Crystal record: Cr2PCl (R3m)

Cr2PCl was built from Ni2PCl (R3m; itself made from NiTe by substitution) by replacing Ni by Mg, then replacing Mg by Cr.

Method
We optimised the atoms and lattice with plane-wave rev-vdW-DF2 in VASP, keeping the symmetry.

Computing times, on virtual CPUs of a shared server
Method | k-points | One run
rev-vdW-DF2 (VASP) | 11×11×11 | 3.2 min on 4 CPUs
SCAN (VASP) | 11×11×11 | 4.6 min on 8 CPUs
One run is the wall time to compute the 4-atom cell from scratch, at fixed geometry with those k-points, plus any analysis of its bands, orbitals and charges, which differs between methods.

An atom moved by 0.9 Å as the cell relaxed, so its bonds may not be those that it was built with. The cell's proportions changed by 29% as it relaxed. A machine-learned potential finds that this structure, once disturbed, distorts and gains at least 246 meV per atom. The formation energy's elemental references include orthorhombic P. Bulk Cr2PCl was computed with parallel spins. At its relaxed geometry under rev-vdW-DF2, the lower of two antiparallel starts ends within 15 meV per magnetic atom, so the true order is left open.

Structure
data_Cr2PCl
_symmetry_space_group_name_H-M 'R3m'
_symmetry_Int_Tables_number 160
_cell_length_a 3.492
_cell_length_b 3.492
_cell_length_c 21.78
_cell_angle_alpha 90
_cell_angle_beta 90
_cell_angle_gamma 120
loop_
_atom_site_label
_atom_site_fract_x
_atom_site_fract_y
_atom_site_fract_z
P1 0 0 0.7725
Cl1 0 0 0.2952
Cr1 0 0 0.0519
Cr2 0 0 0.8804

Stability
In rev-vdW-DF2 it is unstable against its elements.

Properties
Property | rev-vdW-DF2
Formation energy (eV/atom) | 0.073
Spin moment per atom (μB) | 2.00
Volume per atom (Å³) | 19.17

Local-orbital LDA in the program SIESTA has no result, as its relaxation didn't settle in 14 steps.